Relaxed structures: MgZn4CdO6

Biaxial strain was applied to MgZn4CdO6 in the (0001) plane. Positive strain is tensile. Indices refer to the conventional cell of the ordered crystal (P3m1). The atoms and the rest of the lattice relaxed, so that the only stress is the imposed one.

MgZn4CdO6 (P3m1), -0.8% biaxial strain in the (0001) plane, relaxed in PBE:
{"group": "P3m1", "cell": {"a": 3.303, "c": 16.358}, "sites": [["Cd", "1a", 0, 0, 0.8284], ["Mg", "1a", 0, 0, 0.4949], ["O", "1a", 0, 0, 0.05], ["O", "1a", 0, 0, 0.3732], ["O", "1a", 0, 0, 0.6917], ["O", "1c", "2/3", "1/3", 0.2111], ["O", "1c", "2/3", "1/3", 0.5309], ["O", "1c", "2/3", "1/3", 0.8904], ["Zn", "1a", 0, 0, 0.172], ["Zn", "1c", "2/3", "1/3", 0.011], ["Zn", "1c", "2/3", "1/3", 0.333], ["Zn", "1c", "2/3", "1/3", 0.6526]]}

MgZn4CdO6 (P3m1), +0.8% biaxial strain in the (0001) plane, relaxed in PBE:
{"group": "P3m1", "cell": {"a": 3.356, "c": 16.119}, "sites": [["Cd", "1a", 0, 0, 0.83], ["Mg", "1a", 0, 0, 0.4959], ["O", "1a", 0, 0, 0.0489], ["O", "1a", 0, 0, 0.372], ["O", "1a", 0, 0, 0.6903], ["O", "1c", "2/3", "1/3", 0.2099], ["O", "1c", "2/3", "1/3", 0.5299], ["O", "1c", "2/3", "1/3", 0.8892], ["Zn", "1a", 0, 0, 0.1732], ["Zn", "1c", "2/3", "1/3", 0.0123], ["Zn", "1c", "2/3", "1/3", 0.3341], ["Zn", "1c", "2/3", "1/3", 0.6536]]}

MgZn4CdO6 (P3m1), +1.6% biaxial strain in the (0001) plane, relaxed in PBE:
{"group": "P3m1", "cell": {"a": 3.382, "c": 15.994}, "sites": [["Cd", "1a", 0, 0, 0.8308], ["Mg", "1a", 0, 0, 0.4964], ["O", "1a", 0, 0, 0.0483], ["O", "1a", 0, 0, 0.3714], ["O", "1a", 0, 0, 0.6896], ["O", "1c", "2/3", "1/3", 0.2093], ["O", "1c", "2/3", "1/3", 0.5293], ["O", "1c", "2/3", "1/3", 0.8886], ["Zn", "1a", 0, 0, 0.1738], ["Zn", "1c", "2/3", "1/3", 0.0129], ["Zn", "1c", "2/3", "1/3", 0.3347], ["Zn", "1c", "2/3", "1/3", 0.6541]]}

MgZn4CdO6 (P3m1), +1.6% biaxial strain in the (0001) plane, other dimensions held, relaxed in PBE:
{"group": "P3m1", "cell": {"a": 3.382, "c": 16.24}, "sites": [["Cd", "1a", 0, 0, 0.8304], ["Mg", "1a", 0, 0, 0.4959], ["O", "1a", 0, 0, 0.0488], ["O", "1a", 0, 0, 0.372], ["O", "1a", 0, 0, 0.6906], ["O", "1c", "2/3", "1/3", 0.2098], ["O", "1c", "2/3", "1/3", 0.5301], ["O", "1c", "2/3", "1/3", 0.889], ["Zn", "1a", 0, 0, 0.173], ["Zn", "1c", "2/3", "1/3", 0.012], ["Zn", "1c", "2/3", "1/3", 0.3339], ["Zn", "1c", "2/3", "1/3", 0.6537]]}
